Computed properties of Zr2Ru3NiSiGe2 (Pm)

Zr2Ru3NiSiGe2 was built from Zr2Ru3NiSi3 (Amm2; itself made from ZrRuSi by substitution) by replacing 66.7% of the Si by Ge in an ordered pattern.

Method
We optimised the atoms and lattice with plane-wave r2SCAN in our DFT code, keeping the symmetry. For comparison we relaxed it with the machine-learned potential PET-OMat-S.

Computing times, on virtual CPUs of a shared AMD EPYC server
Method | k-points | One run
r2SCAN (our DFT code) | 9×6×6 | 2.8 min on 1 CPU
LAK (VASP) | 9×6×6 | not given
PET-OMat-S | n/a | under 1 s on 1 CPU
One run is the wall time to compute the 9-atom cell from scratch, at fixed geometry with those k-points, plus any analysis of its bands, orbitals and charges, which differs between methods.

A machine-learned potential finds that this structure, once disturbed, distorts and gains at least 8 meV per atom. The properties listed below are for a state with no moment on Ni. The density of states is a broadened average over interpolated bands, and can be 20% or more from the value at the Fermi level itself.

Properties
Property | Method and value
Formation energy (eV/atom) | r2SCAN gives −0.593, PET-OMat-S gives −0.572
Volume per atom (Å³) | r2SCAN gives 15.40, PET-OMat-S gives 15.59
Bulk modulus (GPa) | r2SCAN gives 184, PET-OMat-S gives 173
Density of states within 0.4 eV of E_F (states/eV per atom) | r2SCAN gives 0.60

It has no band gap in r2SCAN.

Stability
At 0 K, PBEsol in our DFT code finds no imaginary vibration at the zone centre, though PET-OMat-S finds it unstable, with imaginary vibration in a supercell of 72 atoms (down to 69i cm⁻¹).

Structure
data_Zr2Ru3NiSiGe2
_symmetry_space_group_name_H-M 'Pm'
_symmetry_Int_Tables_number 6
_cell_length_a 6.418
_cell_length_b 3.748
_cell_length_c 6.492
_cell_angle_alpha 90
_cell_angle_beta 117.47
_cell_angle_gamma 90
loop_
_atom_site_label
_atom_site_fract_x
_atom_site_fract_y
_atom_site_fract_z
Ge1 0.9648 0.5 0.9688
Ge2 0.3693 0 0.6674
Si1 0.661 0 0.3661
Ni1 0.5875 0.5 0.5417
Zr1 0.4188 0.5 0.0171
Zr2 0.0087 0.5 0.422
Ru1 0.9962 0 0.7441
Ru2 0.7503 0 0.0293
Ru3 0.2433 0 0.2435